Relaxed structures from a DFT study of La on Ta's site in Ta3N5 (Cmcm)

They can include metastable forms and reference structures, such as a clean host or a free molecule. Learned potentials proposed many of the starting structures, and made any amorphous part.

A periodic cell (LaN50Ta29, charge +1, net moment 1 μB), relaxed in HSE06:
80
Lattice="0 -10.2616 0 0 0 10.2984 -9.6807 -5.1308 0" pbc="T T T"
Ta -7.719 -11.661 0.626
Ta -3.869 -11.605 0.628
Ta -9.675 -6.496 0.593
Ta -5.804 -6.476 0.632
Ta -1.951 -6.528 0.626
N 0 -7.12 0.737
N -5.803 -12.241 0.769
N -7.734 -7.085 0.761
N -3.876 -7.108 0.769
N -1.948 -1.955 0.762
N 0.001 -9.787 1.119
N -7.669 -9.813 1.234
N -3.868 -9.765 1.23
N -2.017 -4.681 1.233
N -5.816 -4.635 1.228
N -0.001 -2.58 2.37
Ta -7.655 -8.316 2.536
Ta -2.042 -3.184 2.54
N -7.744 -12.678 2.575
Ta -3.867 -8.236 2.585
Ta -0.009 -8.222 2.597
N -5.792 -7.573 2.561
N -1.937 -7.548 2.576
Ta -5.833 -3.108 2.592
N -3.894 -2.44 2.564
N -9.675 -14.977 3.729
N -3.889 -9.751 3.942
N -5.794 -4.622 3.941
N -7.699 -9.774 3.953
N -1.974 -4.641 3.951
Ta 0 -1.411 3.966
N -7.755 -7.084 4.293
N 0 -7.107 4.345
N -1.928 -1.949 4.296
N -5.794 -12.217 4.385
N -3.887 -7.077 4.373
Ta -3.868 -11.589 4.524
Ta -5.811 -6.458 4.525
Ta -7.77 -11.66 4.582
Ta -1.909 -6.528 4.581
Ta -7.675 -8.862 5.733
Ta -2 -3.727 5.732
Ta -3.879 -8.846 5.782
Ta -5.802 -3.714 5.791
N -5.828 -8.259 5.911
N -9.675 -8.047 5.933
N -3.846 -3.131 5.911
N -7.65 -13.3 5.971
N -2.034 -8.161 5.969
N -9.672 -6.661 6.019
La -0.006 -9.275 6.102
N -7.82 -10.671 6.387
N -3.792 -10.72 6.362
N -5.887 -5.591 6.361
N -1.862 -5.535 6.387
Ta -7.718 -12.205 7.736
Ta -1.949 -7.066 7.735
N -5.758 -12.922 7.751
Ta -3.854 -12.235 7.755
N -7.732 -7.869 7.779
N -3.919 -7.785 7.759
Ta -5.813 -7.105 7.76
N -1.943 -2.727 7.772
N 0.001 -7.622 7.863
Ta -9.676 -7.312 8.01
N -9.678 -5.593 8.914
N -7.669 -10.722 9.107
N -3.869 -10.724 9.089
N -5.808 -5.595 9.09
N -1.999 -5.589 9.108
N -7.727 -13.401 9.53
N -1.952 -8.271 9.529
N -5.794 -8.262 9.569
N -3.885 -3.132 9.565
Ta -7.667 -8.902 9.709
Ta -3.871 -8.867 9.693
Ta -0.006 -8.809 9.685
N -9.679 -8.365 9.662
Ta -2.018 -3.769 9.716
Ta -5.815 -3.738 9.693

A periodic cell (LaN50Ta29), relaxed in HSE06:
80
Lattice="0 -10.2616 0 0 0 10.2984 -9.6807 -5.1308 0" pbc="T T T"
Ta -7.722 -11.654 0.644
Ta -3.87 -11.613 0.637
Ta -9.671 -6.51 0.613
Ta -5.795 -6.483 0.639
Ta -1.942 -6.519 0.644
N -9.679 -12.246 0.757
N -5.806 -12.238 0.775
N -7.733 -7.083 0.771
N -3.867 -7.104 0.776
N -1.942 -1.954 0.771
N -9.679 -14.923 1.141
N -7.683 -9.81 1.243
N -3.875 -9.769 1.238
N -1.996 -4.678 1.243
N -5.803 -4.639 1.236
N -9.679 -7.701 2.409
Ta -7.665 -8.305 2.547
Ta -2.031 -3.171 2.55
N -7.748 -12.695 2.582
Ta -0.009 -8.259 2.627
Ta -3.866 -8.24 2.591
N -5.783 -7.575 2.554
N -1.931 -7.567 2.585
Ta -5.834 -3.113 2.596
N -3.9 -2.443 2.554
N -9.672 -15.002 3.773
N -7.704 -9.784 3.953
N -3.886 -9.754 3.952
N -5.791 -4.625 3.95
N -1.96 -4.649 3.952
Ta -9.674 -6.567 4.074
N -7.721 -7.109 4.285
N -1.953 -1.976 4.289
N -9.677 -12.231 4.353
N -5.792 -12.217 4.388
N -3.88 -7.078 4.379
Ta -3.864 -11.6 4.533
Ta -5.804 -6.47 4.535
Ta -7.774 -11.665 4.597
Ta -1.897 -6.531 4.596
Ta -7.694 -8.859 5.73
Ta -1.967 -3.723 5.73
Ta -3.88 -8.845 5.791
Ta -5.785 -3.715 5.795
N -5.829 -8.252 5.921
N -9.666 -8.028 5.901
N -3.831 -3.124 5.923
N -7.624 -13.299 5.989
N -2.044 -8.159 5.988
La -9.678 -14.399 6.122
N -9.67 -6.54 6.09
N -7.823 -10.674 6.395
N -3.797 -10.72 6.371
N -5.858 -5.591 6.372
N -1.843 -5.537 6.396
Ta -7.708 -12.202 7.747
Ta -1.94 -7.063 7.746
N -5.743 -12.92 7.768
Ta -3.836 -12.244 7.762
N -7.725 -7.888 7.791
N -3.916 -7.788 7.773
Ta -5.811 -7.113 7.765
N -1.932 -2.751 7.787
N -9.672 -12.736 7.888
Ta -9.664 -7.251 7.959
N -9.668 -5.566 8.922
N -7.662 -10.721 9.119
N -3.855 -10.724 9.092
N -5.808 -5.594 9.094
N -1.994 -5.588 9.122
N -7.72 -13.405 9.54
N -1.947 -8.277 9.538
N -5.792 -8.261 9.582
N -3.874 -3.129 9.579
Ta -7.682 -8.897 9.706
Ta -3.869 -8.869 9.7
Ta -0.001 -8.801 9.709
N -9.672 -8.344 9.656
Ta -1.99 -3.762 9.709
Ta -5.807 -3.737 9.698

A periodic cell (LaN50Ta29, charge -2), relaxed in HSE06:
80
Lattice="0 -10.2616 0 0 0 10.2984 -9.6807 -5.1308 0" pbc="T T T"
Ta -9.675 -6.497 0.548
Ta -7.74 -11.645 0.635
Ta -3.865 -11.628 0.628
Ta -5.808 -6.496 0.629
Ta -1.931 -6.514 0.635
N -5.805 -12.231 0.769
N -7.75 -7.085 0.753
N -3.878 -7.102 0.77
N -0.002 -7.093 0.752
N -1.931 -1.957 0.754
N -0.004 -9.777 1.124
N -7.741 -9.794 1.226
N -3.911 -9.778 1.228
N -1.959 -4.668 1.228
N -5.783 -4.648 1.228
N -5.823 -7.566 2.546
N -0.004 -2.536 2.471
N -3.868 -2.434 2.539
N -7.735 -12.717 2.564
Ta -7.745 -8.292 2.556
Ta -0.013 -8.282 2.601
Ta -3.9 -8.248 2.564
N -1.95 -7.595 2.569
Ta -1.964 -3.161 2.551
Ta -5.809 -3.117 2.568
N -9.673 -15.042 3.713
N -7.72 -9.802 3.922
N -3.871 -9.765 3.942
N -1.951 -4.677 3.92
N -5.798 -4.636 3.94
N -9.678 -12.211 4.323
N -5.768 -12.219 4.332
N -7.745 -7.142 4.342
N -3.912 -7.081 4.335
N -1.95 -2.026 4.332
Ta -0.006 -1.418 4.327
Ta -3.849 -11.625 4.54
Ta -5.831 -6.496 4.543
Ta -7.727 -11.671 4.561
Ta -1.951 -6.544 4.56
Ta -7.756 -8.909 5.731
Ta -1.918 -3.784 5.724
Ta -3.909 -8.855 5.763
Ta -5.76 -3.723 5.762
N -5.806 -8.228 5.917
N -3.861 -3.097 5.921
La -9.671 -14.156 6.011
N -7.569 -13.253 5.971
N -9.676 -8.616 5.982
N -2.096 -8.128 5.975
N -0.063 -0.946 6.19
N -7.611 -10.715 6.377
N -3.837 -10.72 6.369
N -5.847 -5.587 6.369
N -2.064 -5.587 6.377
Ta -3.838 -12.252 7.734
N -7.729 -7.858 7.744
Ta -9.675 -7.229 7.692
Ta -5.817 -7.121 7.737
N -5.741 -12.943 7.795
Ta -7.669 -12.189 7.759
N -3.927 -7.808 7.795
Ta -1.976 -7.061 7.759
N -1.945 -2.742 7.753
N -9.673 -12.655 7.915
N -9.667 -5.583 8.959
N -7.66 -10.709 9.113
N -3.855 -10.723 9.082
N -5.809 -5.593 9.083
N -2.002 -5.582 9.115
N -7.717 -13.409 9.55
N -1.956 -8.286 9.544
N -9.679 -8.311 9.587
N -5.819 -8.256 9.57
N -3.859 -3.125 9.576
Ta -7.741 -8.867 9.69
Ta -3.889 -8.873 9.679
Ta -0.002 -8.851 9.654
Ta -5.798 -3.743 9.681
Ta -1.95 -3.738 9.686

A periodic cell (LaN50Ta29, charge -1, net moment 1 μB), relaxed in HSE06:
80
Lattice="0 -10.2616 0 0 0 10.2984 -9.6807 -5.1308 0" pbc="T T T"
Ta -7.733 -11.647 0.635
Ta -3.869 -11.621 0.631
Ta -9.674 -6.505 0.574
Ta -5.803 -6.488 0.631
Ta -1.938 -6.513 0.635
N -0.002 -7.106 0.748
N -5.809 -12.231 0.771
N -7.744 -7.085 0.759
N -3.873 -7.1 0.772
N -1.937 -1.957 0.759
N -0.006 -9.783 1.124
N -7.721 -9.8 1.23
N -3.896 -9.772 1.231
N -1.973 -4.671 1.231
N -5.796 -4.642 1.231
N -0.001 -2.545 2.447
Ta -7.708 -8.298 2.548
N -5.805 -7.569 2.547
Ta -1.996 -3.164 2.546
N -3.883 -2.437 2.542
N -7.745 -12.707 2.571
Ta -0.013 -8.275 2.595
Ta -3.885 -8.243 2.573
N -1.94 -7.581 2.575
Ta -5.821 -3.113 2.577
N -9.671 -15.04 3.72
N -7.7 -9.796 3.931
N -3.874 -9.757 3.945
N -1.968 -4.667 3.93
N -5.799 -4.627 3.945
Ta -0.001 -1.438 4.215
N -5.78 -12.213 4.35
N -7.734 -7.131 4.312
N -3.9 -7.076 4.349
N 0.001 -7.111 4.344
N -1.956 -2.006 4.306
Ta -3.856 -11.613 4.535
Ta -5.821 -6.483 4.537
Ta -7.748 -11.67 4.569
Ta -1.932 -6.538 4.569
Ta -7.717 -8.891 5.727
Ta -1.955 -3.76 5.724
Ta -3.899 -8.852 5.771
Ta -5.773 -3.719 5.774
N -9.675 -8.439 5.935
N -5.813 -8.23 5.918
N -3.857 -3.1 5.921
La -9.677 -14.243 6.03
N -7.591 -13.264 5.977
N -2.081 -8.133 5.978
N -0.027 -1.08 6.161
N -7.721 -10.694 6.384
N -3.826 -10.718 6.37
N -5.853 -5.586 6.37
N -1.962 -5.562 6.384
Ta -3.839 -12.246 7.746
Ta -5.818 -7.114 7.748
N -5.745 -12.931 7.787
Ta -7.688 -12.2 7.758
N -7.727 -7.871 7.767
N -3.926 -7.795 7.787
Ta -9.669 -7.227 7.813
Ta -1.968 -7.068 7.758
N -1.945 -2.745 7.771
N -9.676 -12.692 7.897
N -9.669 -5.582 8.946
N -7.664 -10.715 9.113
N -3.858 -10.722 9.087
N -5.808 -5.592 9.088
N -2 -5.585 9.115
N -7.722 -13.406 9.544
N -1.955 -8.282 9.539
N -9.678 -8.325 9.612
N -5.809 -8.257 9.577
N -3.869 -3.125 9.581
Ta -7.719 -8.879 9.693
Ta -3.886 -8.871 9.687
Ta -0.005 -8.828 9.672
Ta -5.802 -3.739 9.686
Ta -1.968 -3.746 9.69

A periodic cell (LaN50Ta29, charge +4), relaxed in DD-RSH-CAM:
80
Lattice="0 -10.2616 0 0 0 10.2984 -9.6807 -5.1308 0" pbc="T T T"
Ta -7.761 -11.637 0.619
Ta -3.886 -11.616 0.595
Ta -9.628 -6.488 0.612
Ta -5.755 -6.454 0.599
N -5.827 -12.229 0.737
N -7.689 -7.093 0.732
Ta -1.916 -6.552 0.678
N -1.92 -1.984 0.702
N -9.668 -12.282 0.768
N -3.854 -7.113 0.763
N -7.652 -9.77 1.216
N -3.874 -9.766 1.197
N -0.01 -9.81 1.165
N -2.062 -4.671 1.217
N -5.832 -4.633 1.185
N -9.665 -7.603 2.424
Ta -7.622 -8.272 2.536
Ta -5.831 -3.107 2.521
Ta -2.051 -3.126 2.476
N -3.885 -2.403 2.502
N -7.76 -12.739 2.583
Ta -3.828 -8.269 2.599
N -1.918 -7.595 2.561
N -5.755 -7.529 2.588
Ta -9.654 -13.49 2.749
N -7.705 -9.723 3.94
N -3.813 -9.748 3.931
N -5.601 -4.621 3.885
N -1.859 -4.565 3.889
N -9.606 -15.018 4.046
Ta -0.031 -1.507 4.111
N -5.792 -12.228 4.307
N -7.731 -7.01 4.336
N -0.017 -7.031 4.302
N -1.978 -1.995 4.326
Ta -1.869 -6.355 4.384
Ta -7.804 -11.627 4.537
Ta -3.897 -11.584 4.489
N -3.799 -7.141 4.479
Ta -5.763 -6.439 4.468
Ta -7.841 -8.809 5.714
Ta -5.665 -3.634 5.663
Ta -4.136 -8.842 5.79
Ta -1.9 -3.673 5.77
N -7.539 -13.219 5.91
N -5.912 -8.252 5.894
N -3.79 -3.102 5.912
N -0.017 -2.798 5.899
N -4.133 -10.737 6.325
N -1.863 -5.655 6.261
N -6.074 -5.516 6.302
N -7.952 -10.632 6.356
N -1.955 -9.62 6.38
La -8.499 -4.837 6.444
N -1.32 -10.465 6.629
N -3.761 -7.751 7.516
N -9.669 -12.885 7.743
Ta -3.93 -12.238 7.739
Ta -7.777 -12.126 7.693
N -7.727 -7.695 7.73
Ta -5.777 -7.067 7.749
N -5.79 -12.894 7.753
Ta -1.825 -6.941 7.817
N -1.968 -2.776 7.754
Ta -0.032 -2.201 7.985
N -9.614 -5.612 8.916
N -5.759 -5.571 9.044
N -7.699 -10.695 9.103
N -3.794 -10.717 9.056
N -1.837 -5.584 9.113
N -5.729 -8.249 9.446
N -7.755 -13.384 9.487
N -1.932 -8.247 9.528
N -9.651 -8.367 9.58
Ta -5.837 -3.698 9.648
N -3.895 -3.132 9.554
Ta -9.676 -13.935 9.71
Ta -7.624 -8.871 9.701
Ta -3.817 -8.883 9.707
Ta -2.032 -3.733 9.725

A periodic cell (LaN50Ta29, charge +3, net moment 1 μB), relaxed in DD-RSH-CAM:
80
Lattice="0 -10.2616 0 0 0 10.2984 -9.6807 -5.1308 0" pbc="T T T"
Ta -7.731 -11.631 0.631
Ta -3.866 -11.621 0.603
Ta -9.61 -6.499 0.58
Ta -5.733 -6.462 0.604
N -7.677 -7.086 0.74
Ta -1.903 -6.547 0.672
N -1.903 -1.986 0.723
N -9.651 -12.269 0.763
N -5.804 -12.228 0.757
N -3.831 -7.126 0.776
N -9.652 -14.934 1.124
N -7.656 -9.769 1.215
N -3.86 -9.771 1.207
N -2.038 -4.682 1.216
N -5.813 -4.643 1.204
N -9.651 -7.624 2.411
Ta -7.6 -8.287 2.538
Ta -2.04 -3.152 2.48
Ta -5.829 -3.115 2.545
N -3.878 -2.439 2.507
N -7.759 -12.719 2.579
Ta -3.812 -8.281 2.622
N -5.73 -7.567 2.593
N -1.892 -7.585 2.566
Ta -9.659 -13.478 2.682
N -0.012 -9.944 3.872
N -7.706 -9.73 3.942
N -5.652 -4.63 3.919
N -1.809 -4.615 3.886
N -3.759 -9.775 3.959
Ta -0.016 -1.561 4.096
N -5.794 -12.22 4.285
N -7.714 -7.023 4.31
N -1.967 -2.043 4.323
N -9.679 -12.304 4.402
Ta -1.851 -6.398 4.41
Ta -7.779 -11.627 4.546
Ta -3.908 -11.629 4.502
N -3.781 -7.152 4.472
Ta -5.761 -6.46 4.503
Ta -7.811 -8.805 5.727
Ta -5.692 -3.704 5.738
Ta -4.091 -8.911 5.811
Ta -1.891 -3.7 5.778
N -7.48 -13.158 5.936
N -5.891 -8.25 5.909
N -3.788 -3.122 5.902
N -0.007 -2.806 5.896
La -9.099 -14.612 6.169
N -4.281 -10.776 6.313
N -1.87 -5.677 6.273
N -5.985 -5.553 6.338
N -7.919 -10.617 6.367
N -1.944 -9.501 6.418
N -1.709 -10.572 6.785
N -3.781 -7.76 7.561
Ta -3.874 -12.227 7.722
Ta -7.688 -12.104 7.725
Ta -5.772 -7.069 7.734
N -5.736 -12.907 7.78
N -9.634 -12.796 7.751
N -7.723 -7.76 7.753
Ta -1.839 -6.95 7.825
N -1.936 -2.889 7.76
Ta -0.001 -2.138 7.924
N -9.586 -5.577 8.889
N -7.659 -10.681 9.111
N -3.775 -10.72 9.062
N -5.72 -5.581 9.068
N -1.849 -5.593 9.116
N -7.718 -13.366 9.5
N -5.723 -8.253 9.474
N -1.907 -8.261 9.525
N -9.643 -8.307 9.559
N -3.867 -3.124 9.565
Ta -9.639 -13.937 9.699
Ta -3.806 -8.879 9.705
Ta -7.622 -8.847 9.685
Ta -5.804 -3.714 9.665
Ta -1.997 -3.719 9.701

A periodic cell (LaN50Ta29, charge +2), relaxed in DD-RSH-CAM:
80
Lattice="0 -10.2616 0 0 0 10.2984 -9.6807 -5.1308 0" pbc="T T T"
Ta -7.727 -11.612 0.61
Ta -3.866 -11.61 0.593
Ta -9.604 -6.479 0.556
Ta -5.738 -6.447 0.589
N -7.681 -7.07 0.737
Ta -1.903 -6.531 0.678
N -1.898 -1.967 0.734
N -9.647 -12.241 0.758
N -5.801 -12.215 0.751
N -3.835 -7.11 0.774
N -9.648 -14.911 1.121
N -7.67 -9.755 1.199
N -3.868 -9.763 1.201
N -2.017 -4.668 1.222
N -5.797 -4.631 1.196
N -9.643 -7.607 2.418
Ta -7.595 -8.289 2.537
Ta -5.835 -3.117 2.543
Ta -2.038 -3.132 2.483
N -3.883 -2.438 2.505
N -7.763 -12.719 2.574
Ta -3.815 -8.279 2.613
N -5.729 -7.579 2.584
N -1.891 -7.577 2.556
Ta -9.657 -13.474 2.666
N -0.017 -9.949 3.832
N -7.716 -9.744 3.931
N -5.687 -4.63 3.925
N -1.813 -4.619 3.872
N -3.711 -9.775 3.954
Ta -0.001 -1.559 4.103
N -5.807 -12.223 4.286
N -7.699 -7.037 4.313
N -1.959 -2.044 4.317
N -0.011 -7.197 4.427
Ta -1.859 -6.399 4.409
Ta -3.917 -11.63 4.507
N -3.781 -7.15 4.454
Ta -5.749 -6.465 4.517
Ta -7.773 -11.644 4.56
Ta -7.775 -8.809 5.723
Ta -4.023 -8.939 5.809
Ta -5.713 -3.699 5.759
Ta -1.885 -3.71 5.76
N -7.516 -13.211 5.945
N -5.872 -8.248 5.93
N -9.676 -7.97 5.882
N -3.781 -3.108 5.886
La -9.367 -14.488 6.148
N -4.358 -10.78 6.275
N -1.881 -5.681 6.269
N -5.887 -5.56 6.345
N -7.86 -10.631 6.359
N -2.101 -9.639 6.531
N -1.819 -10.744 6.883
N -3.78 -7.744 7.591
Ta -3.788 -12.191 7.693
Ta -7.655 -12.123 7.713
N -7.745 -7.735 7.748
Ta -5.766 -7.078 7.714
N -5.711 -12.89 7.769
N -9.646 -12.736 7.775
Ta -1.855 -6.936 7.84
N -1.918 -2.955 7.753
Ta -0.024 -2.085 7.866
N -9.575 -5.544 8.903
N -7.658 -10.669 9.096
N -3.764 -10.702 9.057
N -5.728 -5.57 9.062
N -1.871 -5.579 9.128
N -7.705 -13.356 9.494
N -9.651 -8.259 9.538
N -1.908 -8.256 9.542
N -5.735 -8.245 9.474
N -3.848 -3.096 9.547
Ta -5.785 -3.697 9.639
Ta -9.636 -13.918 9.697
Ta -3.812 -8.858 9.692
Ta -7.644 -8.828 9.659
Ta -1.979 -3.7 9.704

A periodic cell (LaN50Ta29, charge +1, net moment 1 μB), relaxed in DD-RSH-CAM:
80
Lattice="0 -10.2616 0 0 0 10.2984 -9.6807 -5.1308 0" pbc="T T T"
Ta -7.718 -11.662 0.628
Ta -3.868 -11.605 0.63
Ta -9.675 -6.498 0.596
Ta -5.804 -6.476 0.634
Ta -1.95 -6.529 0.628
N 0 -7.121 0.737
N -5.803 -12.242 0.77
N -7.734 -7.085 0.763
N -3.876 -7.11 0.771
N -1.948 -1.956 0.764
N 0 -9.788 1.116
N -7.67 -9.814 1.234
N -3.869 -9.766 1.23
N -2.017 -4.682 1.233
N -5.816 -4.636 1.228
N -0.002 -2.581 2.37
Ta -7.654 -8.319 2.536
Ta -2.045 -3.187 2.54
N -7.745 -12.68 2.575
Ta -3.868 -8.238 2.585
Ta -0.01 -8.225 2.597
N -5.792 -7.575 2.56
N -1.937 -7.551 2.575
Ta -5.834 -3.111 2.592
N -3.894 -2.443 2.563
N -9.675 -14.977 3.727
N -3.89 -9.751 3.943
N -5.794 -4.623 3.941
N -7.695 -9.775 3.954
N -1.978 -4.642 3.952
Ta 0 -1.412 3.963
N -7.756 -7.084 4.292
N 0 -7.106 4.343
N -1.929 -1.949 4.296
N -5.793 -12.218 4.382
N -3.887 -7.076 4.37
Ta -3.868 -11.589 4.525
Ta -5.811 -6.458 4.526
Ta -7.769 -11.66 4.582
Ta -1.909 -6.528 4.58
Ta -7.676 -8.861 5.734
Ta -1.998 -3.726 5.733
Ta -3.88 -8.845 5.782
Ta -5.8 -3.713 5.792
N -5.828 -8.255 5.913
N -9.674 -8.05 5.933
N -3.845 -3.128 5.913
N -7.649 -13.299 5.972
N -2.036 -8.16 5.97
N -9.672 -6.665 6.017
La -0.007 -9.276 6.102
N -7.822 -10.67 6.387
N -3.795 -10.718 6.362
N -5.884 -5.589 6.361
N -1.859 -5.534 6.387
Ta -7.718 -12.203 7.735
Ta -1.948 -7.064 7.734
N -5.757 -12.92 7.751
Ta -3.855 -12.232 7.755
N -7.732 -7.866 7.78
N -3.919 -7.782 7.76
Ta -5.812 -7.102 7.761
N -1.943 -2.723 7.772
N 0.001 -7.618 7.861
Ta -9.676 -7.311 8.011
N -9.678 -5.591 8.912
N -7.667 -10.722 9.108
N -3.868 -10.723 9.09
N -5.808 -5.594 9.091
N -2 -5.588 9.109
N -7.727 -13.4 9.527
N -1.952 -8.27 9.527
N -5.794 -8.261 9.568
N -3.886 -3.131 9.564
Ta -7.665 -8.903 9.707
Ta -3.871 -8.866 9.692
Ta -0.007 -8.81 9.683
N -9.679 -8.364 9.661
Ta -2.02 -3.77 9.714
Ta -5.816 -3.738 9.692

A periodic cell (LaN50Ta29), relaxed in DD-RSH-CAM:
80
Lattice="0 -10.2616 0 0 0 10.2984 -9.6807 -5.1308 0" pbc="T T T"
Ta -7.722 -11.654 0.645
Ta -3.869 -11.614 0.638
Ta -9.671 -6.512 0.617
Ta -5.794 -6.484 0.64
Ta -1.941 -6.519 0.646
N -9.679 -12.247 0.756
N -5.806 -12.239 0.776
N -7.733 -7.084 0.773
N -3.867 -7.106 0.777
N -1.942 -1.955 0.773
N -9.679 -14.924 1.138
N -7.683 -9.811 1.243
N -3.875 -9.77 1.238
N -1.996 -4.679 1.243
N -5.804 -4.64 1.235
N -9.679 -7.702 2.411
Ta -7.665 -8.307 2.548
N -7.748 -12.697 2.582
Ta -0.01 -8.261 2.626
Ta -3.867 -8.243 2.591
N -5.783 -7.577 2.554
N -1.931 -7.569 2.585
Ta -2.032 -3.173 2.55
Ta -5.834 -3.116 2.596
N -3.9 -2.445 2.553
N -9.671 -15.002 3.771
N -7.702 -9.785 3.954
N -3.886 -9.755 3.953
N -1.961 -4.65 3.953
N -5.791 -4.626 3.951
Ta -9.674 -6.568 4.076
N -7.72 -7.11 4.284
N -1.954 -1.977 4.288
N -9.677 -12.23 4.351
N -5.791 -12.218 4.386
N -3.88 -7.079 4.377
Ta -3.863 -11.6 4.532
Ta -5.804 -6.47 4.534
Ta -7.773 -11.665 4.596
Ta -1.898 -6.531 4.595
Ta -7.693 -8.858 5.731
Ta -1.968 -3.721 5.731
Ta -3.882 -8.845 5.792
Ta -5.783 -3.716 5.796
N -5.83 -8.25 5.922
N -9.666 -8.028 5.902
N -3.83 -3.122 5.925
N -7.621 -13.298 5.989
N -2.047 -8.157 5.988
La -9.678 -14.401 6.121
N -9.67 -6.541 6.089
N -7.823 -10.674 6.395
N -3.799 -10.719 6.371
N -5.856 -5.59 6.371
N -1.843 -5.536 6.396
Ta -7.708 -12.2 7.747
Ta -1.94 -7.06 7.746
N -5.742 -12.918 7.768
Ta -3.836 -12.241 7.762
N -7.725 -7.886 7.792
N -3.917 -7.785 7.773
Ta -5.811 -7.111 7.766
N -1.932 -2.749 7.788
N -9.672 -12.733 7.887
Ta -9.664 -7.249 7.958
N -9.668 -5.565 8.923
N -7.662 -10.721 9.12
N -3.854 -10.723 9.093
N -5.808 -5.593 9.095
N -1.993 -5.587 9.122
N -7.72 -13.404 9.538
N -1.947 -8.276 9.536
N -5.791 -8.26 9.581
N -3.874 -3.128 9.579
Ta -7.682 -8.897 9.704
Ta -3.87 -8.869 9.699
Ta -0.002 -8.8 9.708
N -9.672 -8.343 9.655
Ta -1.991 -3.761 9.707
Ta -5.807 -3.737 9.696

A periodic cell (LaN50Ta29, charge -2), relaxed in DD-RSH-CAM:
80
Lattice="0 -10.2616 0 0 0 10.2984 -9.6807 -5.1308 0" pbc="T T T"
Ta -7.739 -11.646 0.637
Ta -3.864 -11.628 0.629
Ta -9.675 -6.498 0.551
Ta -5.808 -6.497 0.63
Ta -1.931 -6.514 0.636
N -5.805 -12.232 0.77
N -7.751 -7.087 0.755
N -3.878 -7.103 0.771
N -0.002 -7.093 0.751
N -1.931 -1.958 0.756
N -0.004 -9.777 1.121
N -7.742 -9.795 1.226
N -3.91 -9.779 1.228
N -1.959 -4.669 1.228
N -5.784 -4.649 1.228
N -5.823 -7.569 2.545
N -0.004 -2.538 2.473
N -3.868 -2.437 2.538
N -7.735 -12.719 2.564
Ta -7.746 -8.295 2.556
Ta -3.901 -8.251 2.564
Ta -0.014 -8.284 2.599
N -1.951 -7.597 2.568
Ta -1.965 -3.163 2.552
Ta -5.809 -3.12 2.567
N -9.673 -15.042 3.709
N -7.72 -9.803 3.923
N -3.871 -9.767 3.942
N -1.952 -4.678 3.921
N -5.798 -4.637 3.941
N -9.678 -12.21 4.319
N -5.767 -12.22 4.33
N -7.745 -7.144 4.34
N -3.913 -7.082 4.333
N -1.951 -2.027 4.331
Ta -0.006 -1.416 4.326
Ta -3.848 -11.625 4.539
Ta -5.832 -6.496 4.542
Ta -7.726 -11.672 4.56
Ta -1.952 -6.545 4.559
Ta -7.757 -8.909 5.732
Ta -1.918 -3.784 5.725
Ta -3.91 -8.856 5.763
Ta -5.758 -3.724 5.762
N -5.806 -8.227 5.918
N -3.861 -3.096 5.923
La -9.671 -14.154 6.009
N -7.566 -13.251 5.972
N -9.676 -8.616 5.985
N -2.099 -8.126 5.975
N -0.063 -0.946 6.189
N -7.615 -10.714 6.377
N -3.838 -10.72 6.369
N -5.847 -5.587 6.369
N -2.061 -5.586 6.376
Ta -3.838 -12.25 7.734
N -7.729 -7.856 7.745
Ta -9.674 -7.226 7.694
Ta -5.817 -7.119 7.737
N -5.74 -12.941 7.796
Ta -7.668 -12.186 7.759
N -3.928 -7.805 7.796
Ta -1.976 -7.059 7.759
N -1.945 -2.74 7.754
N -9.673 -12.652 7.916
N -9.666 -5.582 8.96
N -7.659 -10.708 9.114
N -3.854 -10.723 9.083
N -5.809 -5.593 9.083
N -2.002 -5.582 9.115
N -7.717 -13.408 9.548
N -1.957 -8.285 9.542
N -9.679 -8.31 9.588
N -5.82 -8.256 9.57
N -3.859 -3.124 9.575
Ta -7.741 -8.867 9.688
Ta -3.89 -8.873 9.677
Ta -0.003 -8.851 9.652
Ta -5.798 -3.743 9.679
Ta -1.95 -3.738 9.685

A periodic cell (LaN50Ta29, charge -1, net moment 1 μB), relaxed in DD-RSH-CAM:
80
Lattice="0 -10.2616 0 0 0 10.2984 -9.6807 -5.1308 0" pbc="T T T"
Ta -7.732 -11.647 0.637
Ta -3.868 -11.621 0.632
Ta -9.674 -6.506 0.577
Ta -5.803 -6.489 0.633
Ta -1.938 -6.513 0.637
N -0.002 -7.107 0.748
N -5.808 -12.232 0.772
N -7.744 -7.086 0.761
N -3.873 -7.101 0.773
N -1.937 -1.958 0.761
N -0.007 -9.783 1.121
N -7.721 -9.802 1.23
N -3.896 -9.773 1.231
N -1.973 -4.673 1.231
N -5.796 -4.643 1.23
N -0.002 -2.547 2.449
Ta -7.708 -8.301 2.548
N -5.805 -7.571 2.546
Ta -1.997 -3.167 2.546
N -3.883 -2.439 2.541
N -7.745 -12.709 2.571
Ta -0.013 -8.277 2.593
Ta -3.886 -8.246 2.573
N -1.94 -7.583 2.574
Ta -5.821 -3.116 2.577
N -9.671 -15.039 3.718
N -7.697 -9.798 3.932
N -3.873 -9.758 3.946
N -1.97 -4.668 3.931
N -5.798 -4.628 3.945
Ta 0 -1.437 4.214
N -5.78 -12.214 4.348
N -7.734 -7.133 4.311
N -3.901 -7.076 4.347
N 0.001 -7.109 4.341
N -1.956 -2.008 4.305
Ta -3.856 -11.614 4.535
Ta -5.822 -6.483 4.536
Ta -7.746 -11.67 4.568
Ta -1.933 -6.538 4.567
Ta -7.715 -8.891 5.728
Ta -1.956 -3.76 5.725
Ta -3.9 -8.852 5.771
Ta -5.772 -3.719 5.774
N -9.675 -8.447 5.939
N -5.813 -8.228 5.919
N -3.857 -3.098 5.923
La -9.677 -14.241 6.03
N -7.589 -13.261 5.977
N -2.084 -8.131 5.979
N -0.027 -1.081 6.159
N -7.722 -10.694 6.384
N -3.827 -10.717 6.37
N -5.852 -5.585 6.369
N -1.961 -5.561 6.384
Ta -3.839 -12.242 7.746
Ta -5.817 -7.111 7.749
N -5.745 -12.929 7.788
Ta -7.687 -12.198 7.758
N -7.727 -7.87 7.768
N -3.926 -7.793 7.789
Ta -9.668 -7.223 7.813
Ta -1.968 -7.065 7.759
N -1.945 -2.744 7.771
N -9.676 -12.687 7.898
N -9.669 -5.581 8.946
N -7.664 -10.714 9.114
N -3.857 -10.721 9.088
N -5.809 -5.591 9.088
N -2.001 -5.584 9.116
N -7.722 -13.405 9.543
N -1.955 -8.281 9.537
N -9.678 -8.323 9.612
N -5.809 -8.256 9.577
N -3.869 -3.124 9.581
Ta -7.72 -8.878 9.691
Ta -3.886 -8.87 9.686
Ta -0.006 -8.828 9.67
Ta -5.802 -3.739 9.685
Ta -1.969 -3.745 9.688
